Relaxed structures: Ga4Al3As7

Hydrostatic pressure was applied to Ga4Al3As7. The atoms and the lattice relaxed at each pressure.

Ga4Al3As7 (R3), relaxed in PBEsol (VASP):
{"group": "R3", "cell": {"a": 10.609, "c": 9.822}, "sites": [["Al", "9b", 0.143, 0.7141, 0.8572], ["As", "3a", 0, 0, 0.106], ["As", "9b", 0.0474, 0.2382, 0.7739], ["As", "9b", 0.1431, 0.7144, 0.1075], ["Ga", "3a", 0, 0, 0.8558], ["Ga", "9b", 0.0477, 0.2379, 0.5241]]}

Ga4Al3As7 (R3), relaxed in SOGGA (VASP):
{"group": "R3", "cell": {"a": 10.575, "c": 9.791}, "sites": [["Al", "9b", 0.143, 0.7141, 0.8572], ["As", "3a", 0, 0, 0.1055], ["As", "9b", 0.0472, 0.2381, 0.7738], ["As", "9b", 0.1433, 0.7143, 0.1077], ["Ga", "3a", 0, 0, 0.8555], ["Ga", "9b", 0.0477, 0.2379, 0.5242]]}

Ga4Al3As7 (R3), at 2 GPa, relaxed in HSE06 (VASP):
{"group": "R3", "cell": {"a": 10.53, "c": 9.749}, "sites": [["Al", "9b", 0.143, 0.714, 0.8572], ["As", "3a", 0, 0, 0.1071], ["As", "9b", 0.048, 0.2385, 0.774], ["As", "9b", 0.1427, 0.7145, 0.107], ["Ga", "3a", 0, 0, 0.8565], ["Ga", "9b", 0.0477, 0.238, 0.5239]]}

Ga4Al3As7 (R3), at 2 GPa, relaxed in PBEsol (VASP):
{"group": "R3", "cell": {"a": 10.515, "c": 9.735}, "sites": [["Al", "9b", 0.143, 0.7141, 0.8572], ["As", "3a", 0, 0, 0.1058], ["As", "9b", 0.0474, 0.2382, 0.7739], ["As", "9b", 0.1432, 0.7144, 0.1075], ["Ga", "3a", 0, 0, 0.8557], ["Ga", "9b", 0.0477, 0.2379, 0.5242]]}

Ga4Al3As7 (R3), at 2 GPa, relaxed in r2SCAN (VASP):
{"group": "R3", "cell": {"a": 10.521, "c": 9.74}, "sites": [["Al", "9b", 0.143, 0.714, 0.8572], ["As", "3a", 0, 0, 0.1068], ["As", "9b", 0.0478, 0.2384, 0.774], ["As", "9b", 0.1428, 0.7145, 0.1071], ["Ga", "3a", 0, 0, 0.8563], ["Ga", "9b", 0.0478, 0.2378, 0.524]]}

Ga4Al3As7 (R3), at 2 GPa, relaxed in SOGGA (VASP):
{"group": "R3", "cell": {"a": 10.485, "c": 9.707}, "sites": [["Al", "9b", 0.143, 0.7141, 0.8573], ["As", "3a", 0, 0, 0.1054], ["As", "9b", 0.0471, 0.2381, 0.7738], ["As", "9b", 0.1434, 0.7143, 0.1077], ["Ga", "3a", 0, 0, 0.8554], ["Ga", "9b", 0.0477, 0.238, 0.5242]]}

Ga4Al3As7 (R3), at 4 GPa, relaxed in HSE06 (VASP):
{"group": "R3", "cell": {"a": 10.451, "c": 9.676}, "sites": [["Al", "9b", 0.143, 0.714, 0.8572], ["As", "3a", 0, 0, 0.107], ["As", "9b", 0.048, 0.2385, 0.774], ["As", "9b", 0.1427, 0.7145, 0.107], ["Ga", "3a", 0, 0, 0.8565], ["Ga", "9b", 0.0477, 0.238, 0.5239]]}

Ga4Al3As7 (R3), at 4 GPa, relaxed in PBEsol (VASP):
{"group": "R3", "cell": {"a": 10.432, "c": 9.658}, "sites": [["Al", "9b", 0.143, 0.7141, 0.8573], ["As", "3a", 0, 0, 0.1058], ["As", "9b", 0.0473, 0.2382, 0.7739], ["As", "9b", 0.1432, 0.7144, 0.1075], ["Ga", "3a", 0, 0, 0.8557], ["Ga", "9b", 0.0477, 0.2379, 0.5242]]}

Ga4Al3As7 (R3), at 4 GPa, relaxed in r2SCAN (VASP):
{"group": "R3", "cell": {"a": 10.441, "c": 9.666}, "sites": [["Al", "9b", 0.143, 0.7141, 0.8572], ["As", "3a", 0, 0, 0.1068], ["As", "9b", 0.0478, 0.2384, 0.774], ["As", "9b", 0.1428, 0.7145, 0.1071], ["Ga", "3a", 0, 0, 0.8563], ["Ga", "9b", 0.0478, 0.2378, 0.524]]}

Ga4Al3As7 (R3), at 4 GPa, relaxed in SOGGA (VASP):
{"group": "R3", "cell": {"a": 10.404, "c": 9.632}, "sites": [["Al", "9b", 0.143, 0.7141, 0.8573], ["As", "3a", 0, 0, 0.1053], ["As", "9b", 0.0471, 0.2381, 0.7739], ["As", "9b", 0.1434, 0.7143, 0.1077], ["Ga", "3a", 0, 0, 0.8554], ["Ga", "9b", 0.0477, 0.238, 0.5242]]}

Ga4Al3As7 (R3), at 6 GPa, relaxed in HSE06 (VASP):
{"group": "R3", "cell": {"a": 10.379, "c": 9.609}, "sites": [["Al", "9b", 0.143, 0.714, 0.8572], ["As", "3a", 0, 0, 0.1069], ["As", "9b", 0.048, 0.2385, 0.774], ["As", "9b", 0.1427, 0.7145, 0.107], ["Ga", "3a", 0, 0, 0.8565], ["Ga", "9b", 0.0477, 0.238, 0.5239]]}

Ga4Al3As7 (R3), at 6 GPa, relaxed in PBEsol (VASP):
{"group": "R3", "cell": {"a": 10.357, "c": 9.588}, "sites": [["Al", "9b", 0.143, 0.7141, 0.8573], ["As", "3a", 0, 0, 0.1056], ["As", "9b", 0.0474, 0.2382, 0.7739], ["As", "9b", 0.1432, 0.7144, 0.1076], ["Ga", "3a", 0, 0, 0.8556], ["Ga", "9b", 0.0477, 0.2379, 0.5242]]}

Ga4Al3As7 (R3), at 6 GPa, relaxed in r2SCAN (VASP):
{"group": "R3", "cell": {"a": 10.369, "c": 9.6}, "sites": [["Al", "9b", 0.143, 0.7141, 0.8572], ["As", "3a", 0, 0, 0.1066], ["As", "9b", 0.0478, 0.2384, 0.774], ["As", "9b", 0.1428, 0.7145, 0.1071], ["Ga", "3a", 0, 0, 0.8562], ["Ga", "9b", 0.0478, 0.2379, 0.524]]}

Ga4Al3As7 (R3), at 6 GPa, relaxed in SOGGA (VASP):
{"group": "R3", "cell": {"a": 10.33, "c": 9.564}, "sites": [["Al", "9b", 0.143, 0.7141, 0.8573], ["As", "3a", 0, 0, 0.1052], ["As", "9b", 0.0472, 0.2381, 0.7739], ["As", "9b", 0.1434, 0.7143, 0.1078], ["Ga", "3a", 0, 0, 0.8553], ["Ga", "9b", 0.0477, 0.238, 0.5243]]}
